Relaxed structures: CoNi3Al4

In CoNi3Al4, one Co atom in 4 was replaced by Mn, Cu or Ru. All runs used one cell of 32 atoms, in which the atoms and the lattice relaxed.

CoNi3Al4 (R-3m), relaxed in PBEsol (Quantum ESPRESSO):
{"group": "R-3m", "cell": {"a": 4.033, "c": 19.797}, "sites": [["Al", "6c", 0, 0, 0.1253], ["Al", "6c", 0, 0, 0.3753], ["Co", "3b", 0, 0, 0.5], ["Ni", "3a", 0, 0, 0], ["Ni", "6c", 0, 0, 0.2487]]}

Mn substituting for Co in CoNi3Al4 (R-3m), 1 in 4, relaxed in PBEsol (Quantum ESPRESSO):
{"group": "R-3m", "cell": {"a": 8.074, "c": 19.826}, "sites": [["Al", "6c", 0, 0, 0.1252], ["Al", "6c", 0, 0, 0.3753], ["Al", "18h", 0.0001, 0.5001, 0.8747], ["Al", "18h", 0.0001, 0.5001, 0.6246], ["Co", "9d", 0, 0.5, 0.5], ["Mn", "3b", 0, 0, 0.5], ["Ni", "3a", 0, 0, 0], ["Ni", "6c", 0, 0, 0.2485], ["Ni", "9e", 0, 0.5, 0], ["Ni", "18h", 0.0004, 0.5002, 0.751]]}

Cu substituting for Co in CoNi3Al4 (R-3m), 1 in 4, relaxed in PBEsol (Quantum ESPRESSO):
{"group": "R-3m", "cell": {"a": 8.091, "c": 19.825}, "sites": [["Al", "6c", 0, 0, 0.1255], ["Al", "6c", 0, 0, 0.3736], ["Al", "18h", 0.0002, 0.5001, 0.3753], ["Al", "18h", 0.0047, 0.5024, 0.8754], ["Co", "9d", 0, 0.5, 0.5], ["Cu", "3b", 0, 0, 0.5], ["Ni", "3a", 0, 0, 0], ["Ni", "6c", 0, 0, 0.2486], ["Ni", "9e", 0, 0.5, 0], ["Ni", "18h", 0.0026, 0.5013, 0.751]]}

Ru substituting for Co in CoNi3Al4 (R-3m), 1 in 4, relaxed in PBEsol (Quantum ESPRESSO):
{"group": "R-3m", "cell": {"a": 8.097, "c": 19.876}, "sites": [["Al", "6c", 0, 0, 0.1249], ["Al", "6c", 0, 0, 0.3732], ["Al", "18h", 0.0007, 0.5004, 0.6246], ["Al", "18h", 0.0049, 0.5024, 0.8752], ["Co", "9d", 0, 0.5, 0.5], ["Ni", "3a", 0, 0, 0], ["Ni", "6c", 0, 0, 0.2483], ["Ni", "9e", 0, 0.5, 0], ["Ni", "18h", 0.0002, 0.5001, 0.751], ["Ru", "3b", 0, 0, 0.5]]}
